Relaxed structures: Tl5Bi3

A uniaxial stress strained Tl5Bi3 along [100]. Positive strain is tensile. The atoms and the rest of the lattice relaxed, so that the only stress is the imposed one.

Tl5Bi3 (I4/mcm), unstable to distortion according to a learned potential, relaxed in LDA:
{"group": "I4/mcm", "cell": {"a": 8.193, "c": 13.888}, "sites": [["Bi", "4a", 0, 0, 0.25], ["Bi", "8h", 0.1379, 0.3621, 0.5], ["Tl", "4c", 0, 0, 0], ["Tl", "16l", 0.1523, 0.3477, 0.1654]]}

Tl5Bi3 (I4/mcm), -0.75% uniaxial strain along [100], relaxed in LDA:
{"group": "Ibam", "cell": {"a": 8.131, "b": 8.227, "c": 13.928}, "sites": [["Bi", "4a", 0, 0, 0.25], ["Bi", "8j", 0.1375, 0.3615, 0.5], ["Tl", "4c", 0, 0, 0], ["Tl", "16k", 0.152, 0.3474, 0.1654]]}

Tl5Bi3 (I4/mcm), +0.75% uniaxial strain along [100], relaxed in LDA:
{"group": "Ibam", "cell": {"a": 8.156, "b": 8.254, "c": 13.858}, "sites": [["Bi", "4a", 0, 0, 0.25], ["Bi", "8j", 0.1375, 0.3617, 0], ["Tl", "4c", 0, 0, 0], ["Tl", "16k", 0.152, 0.3474, 0.3346]]}

Tl5Bi3 (I4/mcm), +1.5% uniaxial strain along [100], relaxed in LDA:
{"group": "Ibam", "cell": {"a": 8.116, "b": 8.316, "c": 13.836}, "sites": [["Bi", "4a", 0, 0, 0.25], ["Bi", "8j", 0.1369, 0.3612, 0], ["Tl", "4c", 0, 0, 0], ["Tl", "16k", 0.1518, 0.3471, 0.3346]]}

Tl5Bi3 (I4/mcm), +1.5% uniaxial strain along [100], other dimensions held, relaxed in LDA:
{"group": "Ibam", "cell": {"a": 8.193, "b": 8.316, "c": 13.888}, "sites": [["Bi", "4a", 0, 0, 0.25], ["Bi", "8j", 0.1367, 0.3622, 0], ["Tl", "4c", 0, 0, 0], ["Tl", "16k", 0.1522, 0.3471, 0.3347]]}
